Relaxed structures from a DFT study of interstitial Si in LiNbO3 (R3c)

They can include metastable forms and reference structures, such as a clean host or a free molecule. Learned potentials proposed many of the starting structures, and made any amorphous part.

A periodic cell (Li16Nb16O48Si, charge +2), relaxed in r2SCAN:
81
Lattice="-5.1376 -8.8986 0 -10.2753 0 0 -5.1376 -2.9662 -9.2559" pbc="T T T"
Nb -17.98 -10.382 -8.601
Nb -12.884 -10.289 -8.558
Nb -10.341 -6.019 -8.563
Nb -15.306 -5.938 -8.558
O -6.874 -5.981 -7.819
O -9.449 -4.404 -7.815
O -6.802 -2.966 -7.817
O -9.385 -10.615 -7.713
O -17.34 -8.822 -7.707
O -12.12 -8.795 -7.656
O -11.815 -2.826 -7.705
O -14.495 -10.5 -7.608
O -14.41 -7.352 -7.644
O -9.351 -7.304 -7.606
O -12.005 -6.087 -7.644
O -14.687 -4.445 -7.6
Li -15.463 -8.902 -6.955
Li -10.255 -8.946 -6.953
Li -12.816 -4.41 -6.949
Li -7.701 -4.45 -6.624
Nb -12.847 -7.417 -6.255
Nb -7.725 -7.387 -6.272
Nb -10.242 -2.974 -6.276
Nb -5.149 -2.99 -6.263
O -16.062 -10.337 -5.41
O -10.966 -10.323 -5.428
O -8.704 -8.751 -5.41
O -16.312 -7.598 -5.419
O -8.375 -5.853 -5.364
O -11.266 -4.325 -5.415
O -6.156 -4.327 -5.362
O -13.76 -3.154 -5.399
O -8.588 -3.173 -5.361
Li -17.972 -10.374 -5.302
O -13.818 -8.786 -5.332
O -11.172 -7.581 -5.333
O -13.539 -5.881 -5.338
Li -10.257 -5.891 -4.642
Li -5.185 -5.942 -4.647
Li -7.676 -1.519 -4.648
Nb -15.349 -8.903 -3.987
Nb -10.306 -8.84 -3.982
Nb -12.876 -4.509 -3.98
Nb -7.707 -4.448 -3.878
O -6.871 -9.105 -3.172
O -12.151 -2.854 -3.162
O -4.1 -1.401 -3.166
O -11.931 -9.103 -3.062
O -14.762 -7.367 -3.061
O -9.588 -7.37 -3.054
O -11.849 -5.788 -3.054
O -4.241 -4.62 -3.057
O -6.722 -5.831 -3.041
O -9.401 -4.622 -3.045
O -7.007 -2.903 -3.042
O -9.297 -1.361 -3.05
Si -2.57 -1.487 -2.572
Li -7.708 -7.476 -2.29
Li -12.844 -7.424 -2.315
Li -10.328 -2.94 -2.289
Li -5.091 -2.94 -2.292
Nb -10.275 -5.91 -1.618
Nb -5.158 -5.944 -1.625
Nb -7.691 -1.496 -1.62
O -13.507 -8.842 -0.764
O -11.282 -7.279 -0.762
O -13.754 -6.133 -0.756
O -8.496 -8.7 -0.658
O -6.136 -7.289 -0.736
O -8.593 -6.072 -0.714
O -10.953 -4.395 -0.729
O -5.861 -4.401 -0.721
O -3.625 -3.004 -0.653
O -8.67 -2.88 -0.718
O -6.036 -1.669 -0.732
O -10.999 -1.642 -0.65
Li -10.359 -8.867 -0.058
Li -15.345 -8.839 -0.056
Li -12.831 -4.538 -0.057
Nb -2.571 -1.481 -0.072
Li -7.709 -4.455 -0.027

A periodic cell (Li16Nb16O48Si, charge +4), relaxed in r2SCAN:
81
Lattice="-5.1376 -8.8986 0 -10.2753 0 0 -5.1376 -2.9662 -9.2559" pbc="T T T"
Nb -17.89 -10.347 -8.623
Nb -12.916 -10.321 -8.617
Nb -15.435 -6.034 -8.622
Nb -10.274 -5.93 -8.426
O -14.55 -10.578 -7.677
O -9.403 -10.456 -7.701
O -17.29 -8.808 -7.679
O -14.401 -7.313 -7.671
O -14.631 -4.422 -7.709
O -6.788 -2.913 -7.702
O -12.18 -8.909 -7.636
O -9.253 -7.278 -7.587
O -11.954 -6.153 -7.59
O -6.75 -6.088 -7.638
O -9.624 -4.374 -7.585
O -11.906 -2.796 -7.633
Li -10.287 -8.805 -6.983
Li -12.757 -4.484 -6.983
Li -7.778 -4.504 -6.977
Li -15.413 -8.904 -6.899
Nb -5.132 -2.965 -6.759
Nb -7.658 -7.476 -6.231
Nb -12.919 -7.434 -6.224
Nb -10.254 -2.894 -6.224
O -11.17 -7.71 -5.359
O -8.286 -5.817 -5.363
O -11.371 -4.273 -5.363
O -16.116 -10.293 -5.349
O -13.861 -8.811 -5.349
O -8.671 -8.769 -5.301
O -16.277 -7.599 -5.342
O -13.538 -5.914 -5.292
O -8.628 -3.123 -5.293
O -10.881 -10.56 -5.187
O -5.966 -4.139 -5.189
O -13.982 -3.1 -5.196
Li -10.282 -5.931 -4.765
Li -17.973 -10.384 -4.673
Li -12.844 -10.376 -4.67
Li -15.422 -5.939 -4.676
Si -5.148 -2.969 -4.079
Nb -10.316 -8.832 -3.961
Nb -7.746 -4.521 -3.962
Nb -12.767 -4.446 -3.962
Nb -15.413 -8.899 -3.901
O -6.839 -9.139 -3.053
O -4.391 -4.304 -3.137
O -6.679 -2.945 -3.128
O -4.355 -1.65 -3.136
O -11.933 -9.069 -3.021
O -9.572 -7.369 -3.025
O -14.768 -7.314 -3.047
O -11.871 -5.823 -3.025
O -6.741 -5.8 -3.011
O -9.389 -4.606 -3.031
O -12.162 -2.94 -3.011
O -9.231 -1.354 -3.042
Li -7.686 -7.48 -2.357
Li -12.906 -7.406 -2.356
Li -10.238 -2.922 -2.352
Li -5.141 -2.968 -1.77
Nb -10.275 -5.935 -1.649
Nb -5.178 -5.916 -1.599
Nb -7.676 -1.465 -1.599
Nb -2.568 -1.524 -1.598
O -8.41 -8.851 -0.793
O -13.74 -6.097 -0.79
O -8.684 -2.859 -0.794
O -13.499 -8.846 -0.722
O -11.249 -7.297 -0.717
O -6.138 -7.277 -0.722
O -8.611 -6.098 -0.713
O -10.968 -4.408 -0.719
O -11.184 -1.679 -0.723
O -5.797 -4.4 -0.637
O -3.573 -2.827 -0.643
O -6.047 -1.685 -0.638
Li -15.413 -8.902 -0.473
Li -2.63 -4.45 -0.009
Li -7.677 -4.399 -0.002
Li -5.11 -0.051 -0.007

A periodic cell (Li16Nb16O48Si), relaxed in r2SCAN:
81
Lattice="-5.1376 -8.8986 0 -10.2753 0 0 -5.1376 -2.9662 -9.2559" pbc="T T T"
Li -15.444 -11.8 -9.238
Li -7.746 -7.379 -9.227
Li -15.351 -2.954 -9.17
Nb -15.302 -5.96 -8.795
Nb -17.9 -10.287 -8.591
Nb -12.832 -10.45 -8.494
Nb -10.266 -5.853 -8.541
O -14.288 -4.357 -8.107
O -14.34 -7.339 -7.769
O -17.28 -8.761 -7.674
O -9.201 -7.195 -7.672
O -6.752 -2.91 -7.684
O -11.803 -2.738 -7.677
O -14.513 -10.519 -7.594
O -9.345 -10.463 -7.556
O -12.13 -8.837 -7.621
O -11.902 -6.086 -7.623
O -9.611 -4.326 -7.629
O -6.643 -5.924 -7.44
Li -12.603 -4.353 -7.105
Li -15.42 -8.829 -6.965
Li -10.246 -8.746 -6.924
Li -7.82 -4.349 -6.804
Nb -15.289 -4.845 -6.469
Nb -12.857 -7.482 -6.314
Si -4.806 -2.408 -6.257
Nb -7.714 -7.297 -6.192
Nb -10.292 -2.902 -6.181
O -13.774 -5.823 -5.48
O -10.865 -10.271 -5.412
O -11.219 -7.55 -5.351
O -11.37 -4.282 -5.401
O -13.806 -3.06 -5.387
O -16.137 -10.276 -5.311
O -13.852 -8.743 -5.323
O -8.682 -8.719 -5.342
O -16.309 -7.538 -5.285
O -8.504 -5.866 -5.285
O -8.648 -3.115 -5.282
O -6.33 -4.484 -5.076
Li -7.587 -1.523 -4.652
Li -7.704 -10.317 -4.579
Li -10.369 -5.872 -4.61
Li -5.378 -6.052 -4.158
Nb -15.431 -8.869 -3.888
Nb -10.278 -8.879 -3.94
Nb -12.929 -4.399 -3.941
Nb -7.738 -4.409 -3.807
O -11.964 -9.084 -3.079
O -11.973 -5.794 -3.115
O -9.54 -4.62 -3.063
O -6.846 -9.054 -3.019
O -14.791 -7.325 -2.973
O -9.637 -7.34 -3.042
O -4.313 -4.635 -3.018
O -12.223 -2.895 -3.046
O -7.021 -2.826 -3.028
O -9.32 -1.33 -3.013
O -4.157 -1.331 -3.022
O -6.825 -5.798 -2.838
Li -10.32 -2.95 -2.402
Li -5.161 -2.936 -2.369
Li -12.866 -7.416 -2.332
Li -7.777 -7.405 -2.242
Nb -10.276 -5.89 -1.652
Nb -7.718 -1.425 -1.602
Nb -2.597 -1.44 -1.597
Nb -5.177 -5.901 -1.503
O -8.623 -2.964 -0.924
O -13.525 -8.734 -0.796
O -11.322 -7.281 -0.753
O -11.076 -4.43 -0.757
O -11.172 -1.645 -0.768
O -8.428 -8.806 -0.71
O -8.666 -6.125 -0.711
O -13.767 -6.037 -0.655
O -5.841 -4.354 -0.653
O -3.568 -2.815 -0.718
O -6.047 -1.6 -0.681
O -6.121 -7.293 -0.632
Li -7.711 -4.502 -0.027

A periodic cell (Li16Nb16O48Si, charge +1, atomic moments summing to 0.9 μB), relaxed in r2SCAN:
81
Lattice="-5.1376 -8.8986 0 -10.2753 0 0 -5.1376 -2.9662 -9.2559" pbc="T T T"
Li -15.432 -11.805 -9.22
Li -15.385 -2.987 -9.183
Nb -15.309 -6.053 -8.844
Nb -17.902 -10.282 -8.576
Nb -12.832 -10.439 -8.484
Nb -10.257 -5.845 -8.55
O -14.392 -4.397 -8.097
O -14.358 -7.329 -7.757
O -17.271 -8.748 -7.676
O -9.168 -7.175 -7.679
O -11.823 -2.744 -7.669
O -14.518 -10.52 -7.599
O -12.136 -8.816 -7.626
O -11.902 -6.094 -7.641
O -9.61 -4.318 -7.635
O -6.732 -2.867 -7.643
O -9.348 -10.44 -7.547
O -6.556 -5.864 -7.431
Li -12.611 -4.371 -7.117
Li -10.246 -8.715 -6.959
Li -15.414 -8.845 -6.937
Li -7.814 -4.333 -6.817
Nb -15.282 -4.794 -6.406
Nb -12.835 -7.473 -6.297
Si -4.836 -2.373 -6.266
Nb -7.709 -7.317 -6.188
Nb -10.289 -2.907 -6.182
O -13.744 -5.805 -5.489
O -10.875 -10.243 -5.402
O -11.364 -4.279 -5.395
O -13.854 -3.101 -5.408
O -16.131 -10.273 -5.318
O -13.839 -8.735 -5.323
O -8.671 -8.709 -5.33
O -16.298 -7.535 -5.295
O -11.203 -7.535 -5.346
O -8.463 -5.853 -5.294
O -8.644 -3.126 -5.279
O -6.294 -4.469 -5.054
Li -7.613 -1.515 -4.662
Li -7.698 -10.338 -4.575
Li -10.354 -5.864 -4.64
Li -5.402 -6.074 -4.146
Nb -15.431 -8.874 -3.894
Nb -10.284 -8.884 -3.93
Nb -12.923 -4.416 -3.933
Nb -7.765 -4.404 -3.784
O -11.967 -9.071 -3.062
O -11.965 -5.806 -3.11
O -9.545 -4.611 -3.057
O -12.236 -2.889 -3.067
O -6.844 -9.059 -3.022
O -14.799 -7.332 -2.972
O -9.623 -7.331 -3.038
O -4.305 -4.653 -3.014
O -7.02 -2.843 -3.023
O -9.306 -1.33 -3.021
O -4.165 -1.327 -3.025
O -6.833 -5.792 -2.839
Li -10.339 -2.924 -2.466
Li -5.149 -2.955 -2.352
Li -12.892 -7.397 -2.326
Li -7.753 -7.416 -2.238
Nb -10.272 -5.938 -1.662
Nb -7.711 -1.409 -1.61
Nb -2.593 -1.436 -1.598
Nb -5.18 -5.91 -1.504
O -8.64 -2.955 -0.914
O -13.528 -8.76 -0.759
O -11.093 -4.437 -0.772
O -11.176 -1.671 -0.779
O -8.416 -8.806 -0.698
O -11.318 -7.287 -0.743
O -13.763 -6.065 -0.663
O -8.672 -6.112 -0.707
O -5.825 -4.357 -0.654
O -3.578 -2.815 -0.734
O -6.052 -1.602 -0.682
O -6.134 -7.296 -0.635
Li -7.671 -4.495 -0.012
Li -2.657 -4.436 -0.025

A periodic cell (Li16Nb16O48Si, charge +3, atomic moments summing to 0.9 μB), relaxed in r2SCAN:
81
Lattice="-5.1376 -8.8986 0 -10.2753 0 0 -5.1376 -2.9662 -9.2559" pbc="T T T"
Li -7.753 -7.425 -9.253
Nb -17.87 -10.377 -8.664
Nb -12.919 -10.316 -8.615
Nb -15.426 -6.033 -8.635
Nb -10.278 -5.926 -8.427
O -14.551 -10.57 -7.671
O -9.412 -10.468 -7.719
O -14.394 -7.327 -7.679
O -14.647 -4.434 -7.692
O -6.807 -2.914 -7.695
O -12.167 -8.91 -7.627
O -17.328 -8.818 -7.647
O -9.271 -7.273 -7.586
O -11.961 -6.146 -7.594
O -6.758 -6.092 -7.627
O -9.615 -4.376 -7.585
O -11.893 -2.82 -7.636
Li -10.273 -8.818 -6.977
Li -12.777 -4.481 -6.986
Li -7.769 -4.51 -6.976
Li -15.43 -8.901 -6.917
Nb -5.134 -2.945 -6.764
Nb -7.636 -7.472 -6.267
Nb -12.924 -7.433 -6.229
Nb -10.263 -2.897 -6.229
O -11.178 -7.697 -5.358
O -8.316 -5.824 -5.36
O -11.371 -4.276 -5.361
O -16.121 -10.297 -5.346
O -13.86 -8.811 -5.347
O -8.688 -8.751 -5.283
O -16.269 -7.602 -5.333
O -13.543 -5.912 -5.295
O -8.631 -3.116 -5.297
O -5.978 -4.149 -5.177
O -3.713 -3.1 -5.193
O -5.753 -1.663 -5.182
Li -10.274 -5.931 -4.757
Li -17.988 -10.376 -4.688
Li -12.846 -10.372 -4.666
Li -15.429 -5.937 -4.673
Si -5.156 -2.967 -4.077
Nb -10.297 -8.83 -3.977
Nb -7.736 -4.538 -3.997
Nb -12.77 -4.447 -3.959
Nb -15.419 -8.895 -3.902
O -4.392 -4.305 -3.134
O -6.669 -2.929 -3.112
O -4.346 -1.653 -3.134
O -9.237 -1.359 -3.051
O -11.939 -9.061 -3.03
O -6.841 -9.132 -3.048
O -9.585 -7.386 -3
O -14.763 -7.318 -3.041
O -11.877 -5.819 -3.026
O -6.734 -5.803 -3.003
O -9.383 -4.6 -3.026
O -12.159 -2.938 -3.015
Li -12.887 -7.413 -2.353
Li -7.691 -7.467 -2.349
Li -10.236 -2.928 -2.344
Li -5.14 -2.971 -1.765
Nb -10.245 -5.903 -1.674
Nb -5.182 -5.92 -1.595
Nb -7.653 -1.475 -1.635
Nb -2.574 -1.524 -1.6
O -8.41 -8.859 -0.783
O -13.741 -6.092 -0.796
O -8.685 -2.845 -0.788
O -13.486 -8.853 -0.744
O -11.225 -7.258 -0.669
O -6.128 -7.289 -0.715
O -8.574 -6.106 -0.724
O -10.986 -4.396 -0.705
O -11.189 -1.676 -0.727
O -5.801 -4.398 -0.638
O -3.571 -2.833 -0.644
O -6.038 -1.68 -0.64
Li -15.391 -8.911 -0.468
Li -7.683 -4.401 -0.009
Li -5.116 -0.035 -0.006

A periodic cell (Li38Nb38O114Si, charge +2), relaxed in r2SCAN:
191
Lattice="7.7065 10.3818 4.6279 12.8441 -1.4831 -4.6279 -5.1376 11.8649 -4.6279" pbc="T T T"
O 6.029 10.382 -7.824
O 8.563 11.651 -7.724
O 8.454 8.913 -7.591
Li 10.32 8.879 -6.914
Li 7.704 13.345 -6.943
Li 5.139 8.9 -6.644
Nb 10.298 5.924 -6.227
Nb 2.557 10.415 -6.249
Nb 7.742 10.377 -6.249
Nb 10.251 14.822 -6.249
O 9.294 4.578 -5.352
O 6.82 5.778 -5.41
O 11.979 5.752 -5.359
O 4.47 7.479 -5.383
O 9.626 7.48 -5.365
O 1.595 9.005 -5.409
O 6.704 9.032 -5.383
O 11.853 9.035 -5.372
O -0.867 10.204 -5.375
O 4.242 10.191 -5.383
O 7.001 11.917 -5.409
O 12.162 11.928 -5.357
O 4.124 13.496 -5.366
O 9.271 13.451 -5.376
O 11.927 14.635 -5.376
O 6.804 14.66 -5.353
O 12.154 3.023 -5.348
O 9.367 10.231 -5.339
O 1.873 11.896 -5.338
O 9.542 16.341 -5.331
O 11.798 17.742 -5.275
Li 12.879 16.218 -4.679
Nb 12.845 19.282 -4.713
Li 10.282 3.023 -4.604
Li 2.579 7.405 -4.642
Li 7.714 7.43 -4.644
Li 12.851 7.417 -4.626
Li -0.001 11.866 -4.614
Li 5.123 11.866 -4.644
Li 10.277 11.869 -4.615
Li 7.656 16.294 -4.605
Nb 10.226 0.099 -3.915
Nb 7.698 4.461 -3.94
Nb 12.844 4.462 -3.914
Nb 0.015 8.902 -3.94
Nb 5.138 8.9 -3.92
Nb 10.291 8.886 -3.914
Nb 7.701 13.335 -3.941
Nb -2.575 13.351 -3.941
Nb 2.573 13.37 -3.914
Nb 12.85 13.353 -3.941
Nb 10.217 17.706 -3.917
Nb 15.522 17.792 -3.916
O 13.682 17.77 -3.195
O 11.116 19.312 -3.196
O 13.837 3.08 -3.054
O 6.026 4.278 -3.055
O 3.241 5.986 -3.074
O 8.393 6.009 -3.076
O 1.008 7.528 -3.075
O 8.611 8.715 -3.073
O 13.772 8.712 -3.051
O 0.691 10.443 -3.055
O 3.563 12.001 -3.073
O 8.698 11.98 -3.055
O 13.842 12.006 -3.053
O 6.015 13.164 -3.075
O 16.299 13.177 -3.054
O -1.902 14.885 -3.054
O 13.514 14.94 -3.096
O 0.986 16.472 -3.051
O 8.607 -0.098 -2.962
O 5.824 1.538 -3.043
O 10.98 1.592 -3.028
O 3.556 3.076 -3.05
O 8.696 3.12 -3.048
O 11.171 4.298 -3.039
O 13.551 5.989 -3.037
O 6.124 7.547 -3.042
O 11.29 7.532 -3.049
O -1.646 8.711 -3.048
O 3.473 8.725 -3.042
O 5.818 10.43 -3.041
O 10.973 10.442 -3.05
O 16.111 10.443 -3.045
O -1.58 11.988 -3.043
O 0.885 13.182 -3.05
O 11.171 13.174 -3.043
O 3.247 14.912 -3.049
O 8.366 14.871 -3.05
O 6.108 16.427 -3.039
O 11.198 16.403 -2.964
O 16.441 16.394 -3.028
O 3.454 17.643 -3.036
O 8.547 17.613 -3.028
Li 7.702 1.533 -2.284
Li 0.002 5.927 -2.308
Li 5.127 5.943 -2.35
Li 10.282 5.939 -2.308
Li 15.458 5.968 -2.273
Li 2.584 10.389 -2.348
Li 7.705 10.367 -2.349
Li 12.857 10.377 -2.311
Li 0.001 14.846 -2.311
Li 5.132 14.836 -2.308
Li 10.237 14.804 -2.285
Li 15.411 14.838 -2.314
Li 7.714 19.281 -2.314
Nb 5.137 2.941 -1.638
Nb -0.029 2.971 -1.603
Nb 10.273 2.991 -1.599
Nb 2.527 7.405 -1.623
Nb 7.738 7.384 -1.623
Nb 12.857 7.389 -1.603
Nb -0.021 11.879 -1.637
Nb 5.151 11.91 -1.622
Nb 10.299 11.877 -1.638
Nb 15.418 11.893 -1.62
Nb 2.588 16.339 -1.603
Nb 7.689 16.301 -1.599
Nb 12.823 16.288 -1.621
Nb 5.16 20.747 -1.62
O 4.238 7.205 -0.806
O 7.057 8.966 -0.804
O 4.122 10.53 -0.804
O 1.916 0.047 -0.748
O 4.143 1.603 -0.728
O 1.664 2.765 -0.742
O 6.802 2.783 -0.744
O 4.439 4.5 -0.735
O 9.584 4.534 -0.73
O 1.569 6.032 -0.74
O 6.725 6.047 -0.749
O 11.86 6.05 -0.72
O 9.408 7.243 -0.741
O 14.53 7.215 -0.733
Li 5.138 8.901 -0.693
O 1.877 8.953 -0.748
O 12.191 8.959 -0.74
O 9.298 10.494 -0.735
O 14.418 10.536 -0.747
O 19.533 10.509 -0.732
O 1.678 11.706 -0.734
O 6.816 11.7 -0.748
O 11.956 11.686 -0.729
O 17.087 11.748 -0.701
O 4.44 13.427 -0.74
O 9.606 13.399 -0.744
O 14.72 13.428 -0.747
O 6.698 14.934 -0.73
O 1.563 14.978 -0.74
O 11.884 14.954 -0.71
O 4.248 16.147 -0.722
O 9.372 16.105 -0.738
O 7.026 17.846 -0.725
O 1.904 17.877 -0.732
O 4.201 19.376 -0.7
O 17.173 9.095 -0.646
O 1.858 20.626 -0.648
Li 0.068 0.08 -0.051
Li 2.527 4.428 -0.013
Li 7.705 4.456 0.002
Li 10.317 8.876 -0.013
Li 15.312 8.919 -0.049
Li 7.704 13.345 0.002
Li 12.847 13.348 0.013
Li 2.571 13.397 -0.013
Li 5.184 17.766 0.024
Nb 5.09 5.868 0.636
Nb 7.787 10.374 0.637
Nb 2.537 10.457 0.638
Nb 10.266 5.929 0.714
Nb 12.845 10.376 0.687
Nb 5.148 14.827 0.713
Nb 10.256 14.825 0.714
O 5.823 7.528 1.456
O 3.608 8.994 1.457
O 13.889 9.009 1.533
O 5.984 10.179 1.458
O 3.454 5.768 1.582
O 10.969 7.48 1.574
O 8.694 9.008 1.583
O 11.183 10.193 1.575
O 8.364 11.899 1.577
O 6.117 13.453 1.592
O 8.584 14.639 1.579
O 5.843 16.359 1.589
Si 5.139 8.9 2.062
Li 10.264 11.859 2.317
Li 7.655 7.439 2.355
Li 5.145 11.811 2.356

A periodic cell (Li38Nb38O114Si, charge +4), relaxed in r2SCAN:
191
Lattice="7.7065 10.3818 4.6279 12.8441 -1.4831 -4.6279 -5.1376 11.8649 -4.6279" pbc="T T T"
Li 7.709 10.373 -9.233
O 8.386 8.962 -7.688
O 6.14 10.515 -7.684
O 8.626 11.707 -7.662
Li 5.15 8.907 -6.994
Li 10.243 8.888 -6.951
Li 7.678 13.356 -6.938
Nb 7.755 10.425 -6.274
Nb 10.286 5.906 -6.234
Nb 2.566 10.413 -6.228
Nb 10.239 14.826 -6.235
O 12.25 3.057 -5.376
O 6.843 5.741 -5.356
O 11.977 5.743 -5.368
O 4.477 7.472 -5.368
O 9.603 7.456 -5.352
O 1.564 9.038 -5.368
O 6.738 9.02 -5.367
O 11.837 9.007 -5.376
O -0.908 10.22 -5.368
O 4.247 10.223 -5.365
O 9.392 10.185 -5.359
O 1.879 11.95 -5.354
O 7.039 11.922 -5.365
O 12.16 11.908 -5.358
O 9.305 13.484 -5.352
O 6.827 14.629 -5.374
O 11.941 14.663 -5.397
O 9.306 4.551 -5.344
O 4.147 13.472 -5.35
O 9.601 16.367 -5.318
O 11.849 17.926 -5.318
Li 2.569 7.414 -5.177
Li 7.743 7.385 -4.666
Li 12.842 7.405 -4.712
Li 0.005 11.909 -4.665
Li 10.258 2.916 -4.648
Li 5.13 11.882 -4.628
Li 10.267 11.862 -4.605
Li 7.704 16.306 -4.63
Li 12.847 16.314 -4.63
Nb 12.812 4.373 -3.981
Nb 5.263 8.933 -4.02
Nb -0.096 8.988 -4.019
Nb 10.261 -0.007 -3.93
Nb 7.725 4.441 -3.921
Nb 10.308 8.848 -3.946
Nb -2.546 13.397 -3.945
Nb 2.563 13.366 -3.92
Nb 7.686 13.35 -3.905
Nb 12.846 13.36 -3.93
Nb 15.417 17.777 -3.905
Nb 10.274 17.794 -3.843
O 13.888 5.931 -3.16
O 8.592 -0.18 -3.055
O 10.951 1.556 -3.079
O 13.845 3.075 -3.06
O 3.34 5.944 -3.084
O 0.909 7.48 -3.084
O 11.328 7.483 -3.092
O -1.688 8.721 -3.05
O 8.606 8.706 -3.057
O 13.724 8.716 -3.058
O 3.455 8.817 -3.084
O 5.827 10.446 -3.05
O -1.569 11.997 -3.057
O 8.706 11.983 -3.059
O 13.855 11.983 -3.077
O 11.175 13.15 -3.055
O 13.528 14.893 -3.055
O -1.873 14.963 -3.092
O 6.132 16.429 -3.054
O 3.449 17.601 -3.077
O 5.827 1.542 -3.032
O 3.565 3.075 -3.05
O 8.729 3.088 -3.049
O 6.047 4.249 -3.041
O 11.221 4.316 -3.015
O 8.377 5.989 -3.03
O 6.096 7.546 -3.038
O 0.688 10.402 -3.037
O 10.963 10.4 -3.035
O 16.11 10.369 -3.015
O 3.57 12.008 -3.041
O 16.292 13.143 -3.046
O 0.896 13.158 -3.028
O 6.023 13.171 -3.031
O 3.234 14.911 -3.047
O 8.379 14.887 -3.044
O 11.262 16.428 -2.998
O 16.405 16.426 -3.031
O 0.925 16.455 -3.015
O 8.598 17.625 -2.997
O 13.741 17.61 -3.042
O 10.964 19.333 -2.999
Li -0.089 5.887 -2.375
Li 5.218 5.875 -2.375
Li 2.575 10.478 -2.375
Li 10.276 14.811 -2.365
Li 7.689 19.285 -2.366
Li 7.716 1.492 -2.314
Li 10.288 5.925 -2.292
Li 7.714 10.41 -2.324
Li 12.865 10.397 -2.311
Li -0.004 14.844 -2.291
Li 5.122 14.832 -2.314
Li 15.417 14.815 -2.314
Nb 2.568 7.413 -2.166
Li 15.413 5.93 -1.815
Nb 0.018 2.905 -1.652
Nb 7.748 7.461 -1.653
Nb -0.061 11.876 -1.652
Nb 10.277 2.948 -1.604
Nb 5.152 2.984 -1.605
Nb 12.86 7.445 -1.606
Nb 18.001 7.383 -1.606
Nb 10.29 11.796 -1.646
Nb 5.112 11.865 -1.605
Nb 15.397 11.867 -1.602
Nb 2.58 16.322 -1.602
Nb 7.678 16.293 -1.599
Nb 12.873 16.297 -1.599
Nb 5.072 20.779 -1.646
O 9.609 4.511 -0.753
O 11.867 6.053 -0.768
O 17.292 8.94 -0.768
O 17.084 11.667 -0.752
O 1.562 14.962 -0.751
O 1.894 0.073 -0.731
O 4.152 1.618 -0.725
O 1.691 2.78 -0.749
O 6.818 2.814 -0.717
O 4.45 4.532 -0.74
O 6.637 6.115 -0.748
O 9.37 7.241 -0.732
O 14.512 7.229 -0.69
O 12.164 8.925 -0.724
O 7.018 8.97 -0.75
O 4.124 10.483 -0.739
O 9.264 10.499 -0.731
O 14.395 10.498 -0.745
O 19.568 10.508 -0.731
O 1.659 11.587 -0.748
O 6.796 11.683 -0.726
O 11.945 11.668 -0.738
O 4.427 13.393 -0.716
O 9.582 13.381 -0.74
O 14.733 13.399 -0.721
O 6.691 14.93 -0.726
O 11.869 14.937 -0.735
O 4.239 16.134 -0.721
O 9.372 16.114 -0.74
O 7.003 17.845 -0.735
O 1.895 17.877 -0.744
O 4.134 19.412 -0.737
O 1.649 20.595 -0.724
O 1.767 6.219 -0.588
O 4.002 7.317 -0.586
O 1.934 8.703 -0.587
Li 2.576 4.45 -0.087
Li 5.13 8.901 -0.085
Li 7.753 4.456 -0.014
Li 10.278 8.902 0.023
Li 15.409 8.9 -0.002
Li 7.663 13.326 -0.038
Li 12.862 13.34 0
Li 2.536 13.382 -0.015
Li 5.122 17.782 0.001
Si 2.569 7.413 0.495
Nb 5.217 5.94 0.648
Nb 2.52 10.443 0.648
Nb 10.242 14.7 0.609
Nb 10.284 5.919 0.697
Nb 7.647 10.373 0.682
Nb 12.856 10.394 0.723
Nb 5.12 14.815 0.708
O 3.33 6.091 1.469
O 3.332 8.734 1.469
O 5.955 10.175 1.536
O 5.825 7.484 1.569
O 10.938 7.473 1.572
O 8.664 9.032 1.594
O 13.84 9.027 1.585
O 11.162 10.196 1.569
O 8.373 11.921 1.568
O 6.135 13.476 1.6
O 8.626 14.674 1.592
O 5.796 16.367 1.587
Li 7.711 7.386 2.318
Li 10.297 11.839 2.304
Li 5.124 11.854 2.338
